Crystal record: YInSe2S (Cc)

YInSe2S was modelled from YInSe3 (R3c) by replacing 33.3% of the Se by S in an ordered pattern.

r2SCAN: meta-GGA DFT, gave the structure
HSE06: hybrid DFT, at the r2SCAN geometry
PBEsol: plane-wave DFT, relaxed for itself

Computing times, on virtual CPUs of a shared AMD EPYC server
Method | k-points | One run
r2SCAN | 5×5×5 | 2.7 min on 1 CPU
PBEsol | 5×5×5 | 99 s on 1 CPU
HSE06 | 3×3×3 | 48 s on 2 CPUs
One run is the wall time to compute the 10-atom cell from scratch, at fixed geometry with those k-points, plus any analysis of its bands, orbitals and charges, which differs between methods.

The formation energy's elemental references include the S8 molecule.

The crystal is monoclinic (Cc). Its primitive cell in extended XYZ format, in Å:
10
Lattice="3.4479 1.9906 6.1809 -3.587 1.9163 6.2838 -0.1339 -4.0646 6.2838" pbc="T T T"
S -1.27 -1.859 7.514
S 1.205 -2.165 10.605
Se -1.113 1.77 7.485
Se 2.024 -0.125 7.484
Se -2.681 -0.254 10.677
Se 0.974 2.137 10.576
Y 3.187 -2.015 12.452
Y -0.149 -0.218 9.361
In -0.058 -0.158 14.865
In -0.029 0.107 5.491

Y has 2 S at 2.68 to 2.71 and 4 Se at 2.85 to 2.90 Å; In has 2 S at 2.54 to 3.08 and 4 Se at 2.68 to 2.87 Å.

Property | r2SCAN | HSE06 | PBEsol
Band gap (eV) | 1.57 | 1.92 | 1.28
Formation energy (eV/atom) | −1.441 | n/a | −1.194
Volume per atom (Å³) | 26.45 | n/a | 25.79
Mean static permittivity | 19.5 | n/a | n/a
Bulk modulus (GPa) | n/a | n/a | 61
Harmonic-mean electron mass (m_e) | 0.347 | n/a | 0.288

In r2SCAN the gap is direct; the valence edge is mainly Se p and S p; the conduction edge is mainly Se p and In s.

At 0 K, r2SCAN finds no imaginary vibration at the zone centre, though the machine-learned potential SevenNet-0 finds a vibration that is very soft or unstable.